Relaxed structures: Hg2STe

In Hg2STe, every Hg atom was replaced by Zn, Cd or Pb. Each began in the structure of Hg2STe, and the atoms and the lattice relaxed within its symmetry.

Pb2STe (R3m), unstable to distortion according to a learned potential, relaxed in PBEsol (VASP):
{"group": "R3m", "cell": {"a": 4.249, "c": 29.033}, "sites": [["Pb", "3a", 0, 0, 0.011], ["Pb", "3a", 0, 0, 0.4989], ["S", "3a", 0, 0, 0.1223], ["Te", "3a", 0, 0, 0.6179]]}

Pb2STe (R3m), unstable to distortion according to a learned potential, relaxed in PBE (CP2K):
{"group": "R3m", "cell": {"a": 4.388, "c": 29.663}, "sites": [["Pb", "3a", 0, 0, 0.5019], ["Pb", "3a", 0, 0, 0.99], ["S", "3a", 0, 0, 0.8767], ["Te", "3a", 0, 0, 0.3814]]}

Cd2STe (R3m), held on the lattice of Hg2STe, relaxed in PBEsol (VASP):
{"group": "R3m", "cell": {"a": 4.384, "c": 21.588}, "sites": [["Cd", "3a", 0, 0, 0.0088], ["Cd", "3a", 0, 0, 0.4921], ["S", "3a", 0, 0, 0.1261], ["Te", "3a", 0, 0, 0.623]]}

Cd2STe (R3m), held on the lattice of Hg2STe, relaxed in PBE (CP2K):
{"group": "R3m", "cell": {"a": 4.493, "c": 22.05}, "sites": [["Cd", "3a", 0, 0, 0.5074], ["Cd", "3a", 0, 0, 0.9918], ["S", "3a", 0, 0, 0.8743], ["Te", "3a", 0, 0, 0.3765]]}
